Relaxed structures: In4AlP3Sb2

In In4AlP3Sb2, one Sb atom in 6 was replaced by Ge or Te. All runs used one cell of 30 atoms, in which the atoms and the lattice relaxed.

In4AlP3Sb2 (I-4m2), relaxed in r2SCAN+D3(BJ):
{"group": "I-4m2", "cell": {"a": 4.286, "c": 30.257}, "sites": [["Al", "2a", 0, 0, 0], ["In", "4e", 0, 0, 0.2032], ["In", "4e", 0, 0, 0.3909], ["P", "2c", 0, 0.5, 0.25], ["P", "4f", 0, 0.5, 0.6561], ["Sb", "4f", 0, 0.5, 0.0508]]}

Ge substituting for Sb in In4AlP3Sb2 (I-4m2), 1 in 6, relaxed in r2SCAN:
30
Lattice="4.2689 4.2517 0 8.5379 -4.2517 0 -2.1345 -2.1258 -15.3174" pbc="T T T"
Al 2.134 -2.126 -15.315
Sb 6.403 -4.252 -13.816
Sb 2.131 0.032 -13.792
Sb 6.407 -0.032 -13.792
In 8.528 -4.257 -11.993
In 4.279 -4.246 -11.993
In 4.269 0 -11.988
P 0.001 -2.126 -10.544
P 4.268 -2.125 -10.544
P 8.538 -2.126 -10.547
In 2.134 -2.126 -9.09
In 6.403 -2.129 -9.089
In 10.672 -2.123 -9.089
P 2.14 0 -7.651
P 6.398 0 -7.651
P 6.403 -4.252 -7.641
In 0.012 0.012 -6.202
In 4.269 0 -6.197
In 8.526 -0.012 -6.202
P 4.291 -2.134 -4.755
P 4.247 2.134 -4.755
P 8.538 -2.126 -4.735
In 6.403 2.126 -3.363
In 6.41 -2.28 -3.263
In 10.665 -1.971 -3.263
Sb 2.119 0.024 -1.551
Sb 6.419 -0.024 -1.551
Ge 10.672 0 -1.52
Al 8.655 -0.008 -0.104
Al 12.69 0.008 -0.104

Ge substituting for Sb in In4AlP3Sb2 (I-4m2), 1 in 6, relaxed in PBEsol (doubtful: it relaxed to a cell whose proportions differ from the given one's by over 8%):
30
Lattice="4.2473 4.229 0 8.4953 -4.2296 0 -2.1237 -2.1145 -15.2587" pbc="T T T"
Al 2.124 -2.115 -15.252
Sb 6.372 -4.229 -13.758
Sb 2.122 0.036 -13.733
Sb 6.373 -0.037 -13.733
In 4.257 -4.225 -11.943
In 8.486 -4.234 -11.943
In 4.248 0 -11.934
P 0.001 -2.114 -10.5
P 4.247 -2.115 -10.5
P 8.495 -2.115 -10.504
In 2.124 -2.115 -9.054
In 6.372 -2.118 -9.054
In 10.618 -2.112 -9.054
P 6.372 -4.229 -7.611
P 2.129 0 -7.621
P 6.366 -0.001 -7.621
In 0.012 0.011 -6.179
In 4.248 0 -6.176
In 8.483 -0.011 -6.179
P 4.27 -2.122 -4.739
P 8.495 -2.115 -4.72
P 4.225 2.122 -4.739
In 6.371 2.114 -3.352
In 6.378 -2.265 -3.259
In 10.612 -1.965 -3.259
Sb 2.11 0.025 -1.549
Sb 6.385 -0.025 -1.549
Ge 10.619 -0.001 -1.527
Al 8.612 -0.009 -0.106
Al 12.626 0.008 -0.106

Ge substituting for Sb in In4AlP3Sb2 (I-4m2), 1 in 6, relaxed in r2SCAN+D3(BJ):
30
Lattice="4.2476 4.2303 0 8.4952 -4.2302 0 -2.1238 -2.1151 -15.2494" pbc="T T T"
Al 2.124 -2.115 -15.247
Sb 6.371 -4.23 -13.755
Sb 2.121 0.033 -13.731
Sb 6.375 -0.033 -13.731
In 4.257 -4.225 -11.939
In 8.486 -4.235 -11.939
In 4.248 0 -11.933
P 0.001 -2.115 -10.496
P 4.247 -2.115 -10.496
P 8.495 -2.115 -10.499
In 2.124 -2.115 -9.049
In 6.371 -2.118 -9.049
In 10.619 -2.112 -9.049
P 6.371 -4.23 -7.607
P 2.129 0 -7.616
P 6.366 0 -7.616
In 0.012 0.012 -6.174
In 4.248 0 -6.17
In 8.483 -0.012 -6.174
P 4.271 -2.123 -4.734
P 8.495 -2.115 -4.714
P 4.225 2.123 -4.734
In 6.371 2.115 -3.349
In 6.379 -2.27 -3.25
In 10.612 -1.96 -3.25
Sb 2.108 0.024 -1.545
Sb 6.387 -0.024 -1.545
Ge 10.619 0 -1.514
Al 8.612 -0.008 -0.105
Al 12.626 0.008 -0.105

Te substituting for Sb in In4AlP3Sb2 (I-4m2), 1 in 6, relaxed in r2SCAN:
30
Lattice="4.3276 4.3086 0 8.6574 -4.3107 0 -2.1638 -2.1543 -15.3082" pbc="T T T"
Al 2.165 -2.155 -15.301
Al -2.126 -2.156 -15.246
Al 6.455 -2.154 -15.246
Sb 6.493 -4.31 -13.728
Sb 2.157 -0.013 -13.739
Sb 6.5 0.012 -13.739
In 4.328 -0.001 -11.957
In 4.324 -4.308 -11.941
In 0.005 -0.002 -11.941
P 0.002 -2.159 -10.525
P 4.327 -2.151 -10.525
P 8.657 -2.156 -10.522
In 2.165 -2.155 -9.094
In 6.491 -2.153 -9.095
In 2.165 2.152 -9.095
P 6.493 -4.31 -7.662
P 2.168 -0.001 -7.658
P 6.489 -0.001 -7.658
In 0 -0.004 -6.25
In 8.657 0.003 -6.25
In 4.328 -0.001 -6.234
P 4.305 -2.164 -4.785
P 8.657 -2.156 -4.798
P 4.352 2.163 -4.785
In 6.483 -2.073 -3.427
In 2.173 2.071 -3.427
In 6.492 2.154 -3.343
Sb 2.155 0.005 -1.542
Sb 6.501 -0.007 -1.542
Te 10.821 -0.002 -1.53

Te substituting for Sb in In4AlP3Sb2 (I-4m2), 1 in 6, relaxed in PBEsol (doubtful: it relaxed to a cell whose proportions differ from the given one's by over 8%):
30
Lattice="4.3021 4.2874 0 8.607 -4.2902 0 -2.151 -2.1437 -15.239" pbc="T T T"
Al -2.117 -2.146 -15.179
Al 2.152 -2.145 -15.232
Al 6.421 -2.143 -15.179
Sb 6.455 -4.29 -13.661
Sb 2.142 -0.014 -13.671
Sb 6.464 0.012 -13.671
In 4.3 -4.286 -11.88
In 0.004 -0.003 -11.88
In 4.303 -0.001 -11.899
P 0.002 -2.15 -10.474
P 4.302 -2.139 -10.474
P 8.607 -2.146 -10.471
In 2.152 -2.145 -9.05
In 6.453 -2.142 -9.052
In 2.153 2.14 -9.052
P 6.455 -4.29 -7.629
P 2.155 -0.001 -7.623
P 6.451 0 -7.623
In 0 -0.004 -6.223
In 4.303 -0.001 -6.206
In 8.606 0.002 -6.223
P 4.283 -2.154 -4.767
P 8.607 -2.146 -4.781
P 4.324 2.153 -4.767
In 6.447 -2.065 -3.411
In 2.159 2.063 -3.411
In 6.454 2.143 -3.335
Sb 2.142 0.003 -1.542
Sb 6.464 -0.005 -1.542
Te 10.758 -0.002 -1.537

Te substituting for Sb in In4AlP3Sb2 (I-4m2), 1 in 6, relaxed in r2SCAN+D3(BJ):
30
Lattice="4.3091 4.2871 0 8.6139 -4.2828 0 -2.1545 -2.1435 -15.2203" pbc="T T T"
Al -2.118 -2.145 -15.161
Al 2.153 -2.142 -15.214
Al 6.425 -2.139 -15.161
Sb 2.146 -0.012 -13.66
Sb 6.47 0.014 -13.66
Sb 6.46 -4.284 -13.649
In 4.302 -4.281 -11.871
In 0.004 -0.003 -11.871
In 4.308 0.001 -11.889
P 0.001 -2.148 -10.462
P 4.305 -2.137 -10.462
P 8.615 -2.14 -10.46
In 2.153 -2.142 -9.041
In 6.459 -2.139 -9.044
In 2.156 2.141 -9.044
P 6.46 -4.284 -7.617
P 2.158 0.001 -7.613
P 6.458 0.002 -7.613
In 0.001 -0.004 -6.214
In 4.308 0.001 -6.196
In 8.615 0.007 -6.214
P 4.282 -2.151 -4.757
P 8.615 -2.14 -4.769
P 4.333 2.154 -4.757
In 6.451 -2.058 -3.41
In 2.164 2.061 -3.41
In 6.462 2.145 -3.325
Sb 2.145 0.007 -1.532
Sb 6.47 -0.004 -1.532
Te 10.769 0.004 -1.525
